Relaxed structures: SnSi2

The amount of P in SnSi2 was varied, by putting it in place of one Si atom (site 6 of 8) in cells of 36, 24 and 12 atoms. In each cell the atoms and the lattice relaxed.

SnSi2 (Cm), relaxed in r2SCAN (VASP):
{"group": "Cm", "cell": {"a": 13.664, "b": 4.084, "c": 11.653, "beta": 115.54}, "sites": [["Si", "2a", 0.0068, 0.5, 0.3722], ["Si", "2a", 0.1649, 0.5, 0.5719], ["Si", "2a", 0.3327, 0.5, 0.559], ["Si", "2a", 0.345, 0, 0.9248], ["Si", "2a", 0.3479, 0.5, 0.0401], ["Si", "2a", 0.4861, 0.5, 0.7521], ["Si", "2a", 0.4875, 0, 0.8609], ["Si", "2a", 0.4914, 0.5, 0.2517], ["Sn", "2a", 0.1613, 0, 0.7091], ["Sn", "2a", 0.1616, 0, 0.2116], ["Sn", "2a", 0.1673, 0.5, 0.0605], ["Sn", "2a", 0.3474, 0, 0.4361]]}

P substituting for Si (site 6 of 8) in SnSi2 (Cm), 4.17% P, relaxed in r2SCAN (VASP):
36
Lattice="-6.808 -6.1635 0.0052 -6.808 6.1635 0.0052 4.9593 0 -10.4678" pbc="T T T"
P 2.71 0 -10.058
Si -4.101 -2.043 -10.046
Si -4.101 2.043 -10.046
Sn -6.664 -2.047 -9.838
Sn 0.131 0 -9.812
Sn -6.664 2.047 -9.838
Sn -7.5 0 -8.261
Sn -0.674 -2.079 -8.247
Sn -0.674 2.079 -8.247
Si -3.207 -2.044 -7.831
Si 3.594 0 -7.85
Si -3.207 2.044 -7.831
Si -3.604 -4.105 -6.591
Si -3.598 0 -6.573
Si -3.604 4.105 -6.591
Sn -6.087 -4.108 -5.88
Sn -6.097 0 -5.893
Sn -6.087 4.108 -5.88
Si -6.904 -2.053 -4.611
Si -0.097 0 -4.613
Si -6.904 2.053 -4.611
Si -2.446 -4.117 -4.487
Si -2.454 0 -4.47
Si -2.446 4.117 -4.487
Sn -3.184 -2.062 -3.038
Sn -9.968 0 -3.029
Sn -3.184 2.062 -3.038
Si -5.794 -2.068 -2.578
Si 1.032 0 -2.586
Si -5.794 2.068 -2.578
Si -6.266 0 -1.466
Si -6.303 -4.123 -1.445
Si -6.303 4.123 -1.445
Si -8.564 -4.084 -0.763
Si -8.523 0 -0.765
Si -8.564 4.084 -0.763

P substituting for Si (site 6 of 8) in SnSi2 (Cm), 4.17% P, relaxed in PBE (VASP):
36
Lattice="-6.8601 -6.2094 0.0088 -6.8601 6.2094 0.0088 5.0027 0 -10.5547" pbc="T T T"
Si -4.119 -2.057 -10.126
P 2.738 0 -10.141
Si -4.119 2.057 -10.126
Sn -6.705 -2.061 -9.922
Sn 0.135 0 -9.891
Sn -6.705 2.061 -9.922
Sn -0.676 -2.1 -8.31
Sn -7.555 0 -8.322
Sn -0.676 2.1 -8.31
Si -3.229 -2.059 -7.892
Si 3.623 0 -7.914
Si -3.229 2.059 -7.892
Si -3.624 -4.135 -6.643
Si -3.618 0 -6.626
Si -3.624 4.135 -6.643
Sn -6.126 -4.138 -5.916
Sn -6.136 0 -5.931
Sn -6.126 4.138 -5.916
Si -6.958 -2.067 -4.64
Si -0.1 0 -4.647
Si -6.958 2.067 -4.64
Si -2.462 -4.148 -4.525
Si -2.47 0 -4.509
Si -2.462 4.148 -4.525
Sn -3.21 -2.078 -3.063
Sn -3.21 2.078 -3.063
Sn -10.046 0 -3.049
Si -5.843 -2.083 -2.594
Si 1.035 0 -2.608
Si -5.843 2.083 -2.594
Si -6.355 -4.154 -1.457
Si -6.315 0 -1.477
Si -6.355 4.154 -1.457
Si -8.628 -4.116 -0.764
Si -8.584 0 -0.765
Si -8.628 4.116 -0.764

P substituting for Si (site 6 of 8) in SnSi2 (Cm), 6.25% P, relaxed in r2SCAN (VASP):
24
Lattice="-6.797 2.0672 -0.0026 -0.006 8.2492 -0.0082 -1.8526 -2.0503 -10.4302" pbc="T T T"
P -4.086 2.069 -10.033
Si -4.105 6.199 -10.023
Sn -6.663 2.078 -9.792
Sn -6.666 6.212 -9.827
Sn -7.473 4.163 -8.242
Sn -7.481 8.252 -8.232
Si -3.205 2.059 -7.833
Si -3.214 6.199 -7.812
Si -3.599 0.008 -6.572
Si -3.604 4.129 -6.592
Sn -6.089 4.132 -5.87
Sn -6.087 8.26 -5.87
Si -6.897 2.073 -4.599
Si -6.904 6.195 -4.612
Si -2.448 0.019 -4.463
Si -2.46 4.119 -4.483
Sn -3.182 6.19 -3.051
Sn -3.178 2.075 -3.015
Si -5.799 2.065 -2.559
Si -5.782 6.2 -2.585
Si -6.271 4.144 -1.465
Si -6.305 8.245 -1.46
Si -1.763 6.207 -0.773
Si -1.729 2.041 -0.749

P substituting for Si (site 6 of 8) in SnSi2 (Cm), 6.25% P, relaxed in PBE (VASP):
24
Lattice="-6.8468 2.0821 -0.0002 -0.0041 8.3152 -0.0061 -1.8639 -2.0699 -10.5141" pbc="T T T"
P -4.111 2.084 -10.112
Si -4.12 6.246 -10.101
Sn -6.712 2.083 -9.867
Sn -6.704 6.26 -9.913
Sn -7.525 4.196 -8.308
Sn -7.534 8.305 -8.286
Si -3.229 2.075 -7.894
Si -3.238 6.246 -7.87
Si -3.618 0.005 -6.628
Si -3.625 4.161 -6.643
Sn -6.13 4.163 -5.909
Sn -6.122 8.323 -5.903
Si -6.951 2.088 -4.631
Si -6.956 6.241 -4.641
Si -2.466 0.018 -4.504
Si -2.477 4.15 -4.52
Sn -3.205 6.239 -3.075
Sn -3.204 2.089 -3.041
Si -5.849 2.08 -2.577
Si -5.828 6.247 -2.602
Si -6.317 4.175 -1.478
Si -6.352 8.309 -1.474
Si -1.737 2.06 -0.753
Si -1.772 6.256 -0.775

P substituting for Si (site 6 of 8) in SnSi2 (Cm), 12.5% P, relaxed in r2SCAN (VASP):
12
Lattice="0 -4.2375 0 6.7269 2.1188 0.0452 1.904 -2.1188 10.2176" pbc="T T T"
P 4.552 -2.119 0.383
Sn 2.001 -2.119 0.616
Sn 1.216 -4.238 2.128
Si 5.406 -2.119 2.553
Si 5.028 0 3.742
Sn 2.566 -4.238 4.508
Si 1.773 -2.119 5.706
Si 6.153 0 5.881
Sn 5.468 -2.119 7.307
Si 2.855 -2.119 7.744
Si 2.377 -4.238 8.787
Si 6.87 -2.119 9.634

P substituting for Si (site 6 of 8) in SnSi2 (Cm), 12.5% P, relaxed in PBE (VASP):
12
Lattice="0 -4.269 0 6.7769 2.1345 0.0421 1.9129 -2.1345 10.3023" pbc="T T T"
P 4.594 -2.135 0.383
Sn 2.016 -2.135 0.614
Sn 1.224 -4.269 2.15
Si 5.443 -2.135 2.573
Si 5.067 0 3.768
Sn 2.588 -4.269 4.555
Si 1.778 -2.135 5.759
Si 6.194 0 5.92
Sn 5.503 -2.135 7.363
Si 2.867 -2.135 7.809
Si 2.386 -4.269 8.853
Si 6.918 -2.135 9.713
